Ta2WCr2P5 (P3m1)

Ta2WCr2P5 was modelled from Ta2WMo2P5 (P3m1; itself made from MoP by substitution) by replacing Mo by Cr.

How was it computed?
r2SCAN: meta-GGA DFT (VASP), gave the structure
PBEsol: plane-wave DFT (VASP), relaxed for itself
MACE-MPA-0: machine-learned potential, relaxed for itself

Computing times, on virtual CPUs of a shared Intel Xeon server
Method | k-points | One run
r2SCAN (VASP) | 12×12×2 | 7.1 min on 1 CPU
PBEsol (VASP) | 12×12×2 | 3.4 min on 1 CPU
SCAN (VASP) | 12×12×2 | 9.7 min on 1 CPU
MACE-MPA-0 | n/a | under 1 s on 1 CPU
One run is the wall time to compute the 10-atom cell from scratch, at fixed geometry with those k-points, plus any analysis of its bands, orbitals and charges, which differs between methods.

The properties listed below are for a state with no moment on Cr. The formation energy's elemental references include orthorhombic P. The density of states is a broadened average over interpolated bands, and can be 20% or more from the value at the Fermi level itself.

Where are the atoms?
data_Ta2WCr2P5
_symmetry_space_group_name_H-M 'P3m1'
_symmetry_Int_Tables_number 156
_cell_length_a 3.216
_cell_length_b 3.216
_cell_length_c 15.742
_cell_angle_alpha 90
_cell_angle_beta 90
_cell_angle_gamma 120
loop_
_atom_site_label
_atom_site_fract_x
_atom_site_fract_y
_atom_site_fract_z
P1 0.3333 0.6667 0.8883
P2 0.3333 0.6667 0.7073
P3 0.3333 0.6667 0.4901
P4 0.3333 0.6667 0.3093
P5 0.3333 0.6667 0.105
Cr1 0 0 0.7981
Cr2 0 0 0.3993
Ta1 0 0 0.9962
Ta2 0 0 0.5991
W1 0 0 0.2071

What is known of its stability?
At 0 K, MACE-MPA-0 finds no imaginary vibration in a supercell of 40 atoms.

What does the calculation predict?
Property | Method and value
Formation energy (eV/atom) | r2SCAN gives −0.578, PBEsol gives −0.699, MACE-MPA-0 gives −0.601
Volume per atom (Å³) | r2SCAN gives 14.10, PBEsol gives 13.83, MACE-MPA-0 gives 14.01
Bulk modulus (GPa) | MACE-MPA-0 gives 194
Density of states at E_F (states/eV per atom) | r2SCAN gives 0.61, PBEsol gives 0.62

It has no band gap in r2SCAN, and the states at the Fermi level are mainly Cr d and Ta d.